Relaxed structures: Te2GeO6

In Te2GeO6, a fraction x of the Ge atoms was replaced by Ti. Every composition used one cell of 18 atoms with 2 of these sites, and the atoms and the lattice relaxed.

Te2GeO6 (P21/c), relaxed in PBEsol (VASP):
{"group": "P2_1/c", "cell": {"a": 5.243, "b": 6.858, "c": 8.914, "beta": 124.42}, "sites": [["Ge", "2d", 0.5, 0, 0.5], ["O", "4e", 0.1912, 0.1505, 0.4959], ["O", "4e", 0.2382, 0.7235, 0.9193], ["O", "4e", 0.3178, 0.0767, 0.256], ["Te", "4e", 0.1876, 0.1568, 0.7117]]}
